Relaxed structures: PdInF6

A uniaxial stress strained PdInF6 along [100]. Positive strain is tensile. Indices refer to the conventional cell of the ordered crystal (P-1). On the hexagonal axes of the simpler crystal in which Pd and In aren't told apart, [100] is of the type <11-20>. The atoms and the rest of the lattice relaxed, so that the only stress is the imposed one.

PdInF6 (P-1), relaxed in PBEsol (GPAW):
{"group": "P-1", "cell": {"a": 5.173, "b": 5.186, "c": 5.591, "alpha": 89.78, "beta": 62.67, "gamma": 61.14}, "sites": [["F", "2i", 0.1335, 0.1033, 0.2483], ["F", "2i", 0.1443, 0.2425, 0.7586], ["F", "2i", 0.4991, 0.3889, 0.2537], ["In", "1g", 0, 0.5, 0.5], ["Pd", "1a", 0, 0, 0]]}

PdInF6 (P-1), -2.4% uniaxial strain along [100], relaxed in r2SCAN (VASP):
{"group": "P-1", "cell": {"a": 4.912, "b": 5.087, "c": 5.557, "alpha": 89.9, "beta": 64.47, "gamma": 62.17}, "sites": [["F", "2i", 0.1489, 0.0926, 0.2482], ["F", "2i", 0.1633, 0.238, 0.7586], ["F", "2i", 0.4994, 0.5922, 0.7458], ["In", "1g", 0, 0.5, 0.5], ["Pd", "1a", 0, 0, 0]]}

PdInF6 (P-1), -2.4% uniaxial strain along [100], relaxed in PBEsol (GPAW):
{"group": "P-1", "cell": {"a": 5.048, "b": 5.155, "c": 5.57, "alpha": 89.94, "beta": 63.5, "gamma": 61.74}, "sites": [["F", "2i", 0.1397, 0.0989, 0.2489], ["F", "2i", 0.1515, 0.2421, 0.7589], ["F", "2i", 0.499, 0.6054, 0.7464], ["In", "1g", 0, 0.5, 0.5], ["Pd", "1a", 0, 0, 0]]}

PdInF6 (P-1), -1.2% uniaxial strain along [100], relaxed in r2SCAN (VASP):
{"group": "P-1", "cell": {"a": 4.972, "b": 5.085, "c": 5.568, "alpha": 89.79, "beta": 64.04, "gamma": 61.9}, "sites": [["F", "2i", 0.1467, 0.093, 0.2473], ["F", "2i", 0.1614, 0.2383, 0.7584], ["F", "2i", 0.4981, 0.4071, 0.2546], ["In", "1g", 0, 0.5, 0.5], ["Pd", "1a", 0, 0, 0]]}

PdInF6 (P-1), -1.2% uniaxial strain along [100], relaxed in PBEsol (GPAW):
{"group": "P-1", "cell": {"a": 5.11, "b": 5.17, "c": 5.58, "alpha": 89.88, "beta": 63.11, "gamma": 61.44}, "sites": [["F", "2i", 0.137, 0.1008, 0.2481], ["F", "2i", 0.1481, 0.2422, 0.7585], ["F", "2i", 0.4997, 0.392, 0.2538], ["In", "1g", 0, 0.5, 0.5], ["Pd", "1a", 0, 0, 0]]}

PdInF6 (P-1), +1.2% uniaxial strain along [100], relaxed in r2SCAN (VASP):
{"group": "P-1", "cell": {"a": 5.091, "b": 5.093, "c": 5.587, "alpha": 63.19, "beta": 89.61, "gamma": 61.4}, "sites": [["F", "2i", 0.0945, 0.142, 0.2458], ["F", "2i", 0.239, 0.1566, 0.7582], ["F", "2i", 0.4047, 0.4938, 0.2554], ["In", "1f", 0.5, 0, 0.5], ["Pd", "1a", 0, 0, 0]]}

PdInF6 (P-1), +1.2% uniaxial strain along [100], relaxed in PBEsol (GPAW):
{"group": "P-1", "cell": {"a": 5.208, "b": 5.234, "c": 5.597, "alpha": 62.3, "beta": 89.75, "gamma": 60.89}, "sites": [["F", "2i", 0.1057, 0.1297, 0.2481], ["F", "2i", 0.2434, 0.1401, 0.7587], ["F", "2i", 0.3855, 0.4982, 0.2537], ["In", "1f", 0.5, 0, 0.5], ["Pd", "1a", 0, 0, 0]]}

PdInF6 (P-1), +2.4% uniaxial strain along [100], relaxed in r2SCAN (VASP):
{"group": "P-1", "cell": {"a": 5.098, "b": 5.153, "c": 5.596, "alpha": 62.76, "beta": 89.53, "gamma": 61.2}, "sites": [["F", "2i", 0.0958, 0.1395, 0.245], ["F", "2i", 0.2393, 0.1538, 0.758], ["F", "2i", 0.4031, 0.492, 0.2557], ["In", "1f", 0.5, 0, 0.5], ["Pd", "1a", 0, 0, 0]]}

PdInF6 (P-1), +2.4% uniaxial strain along [100], relaxed in PBEsol (GPAW):
{"group": "P-1", "cell": {"a": 5.249, "b": 5.296, "c": 5.616, "alpha": 61.89, "beta": 89.74, "gamma": 60.45}, "sites": [["F", "2i", 0.1111, 0.1259, 0.2481], ["F", "2i", 0.2432, 0.1348, 0.757], ["F", "2i", 0.3793, 0.5014, 0.2516], ["In", "1f", 0.5, 0, 0.5], ["Pd", "1a", 0, 0, 0]]}

PdInF6 (P-1), +2.4% uniaxial strain along [100], other dimensions held, relaxed in r2SCAN (VASP):
{"group": "P-1", "cell": {"a": 5.115, "b": 5.154, "c": 5.605, "alpha": 63.07, "beta": 89.1, "gamma": 61.06}, "sites": [["F", "2i", 0.1001, 0.1327, 0.2486], ["F", "2i", 0.2395, 0.1532, 0.7595], ["F", "2i", 0.3981, 0.492, 0.2543], ["In", "1f", 0.5, 0, 0.5], ["Pd", "1a", 0, 0, 0]]}

PdInF6 (P-1), +2.4% uniaxial strain along [100], other dimensions held, relaxed in PBEsol (GPAW):
{"group": "P-1", "cell": {"a": 5.216, "b": 5.296, "c": 5.618, "alpha": 62.13, "beta": 89.19, "gamma": 60.57}, "sites": [["F", "2i", 0.1113, 0.1196, 0.2518], ["F", "2i", 0.2446, 0.1367, 0.7606], ["F", "2i", 0.3788, 0.4963, 0.252], ["In", "1f", 0.5, 0, 0.5], ["Pd", "1a", 0, 0, 0]]}
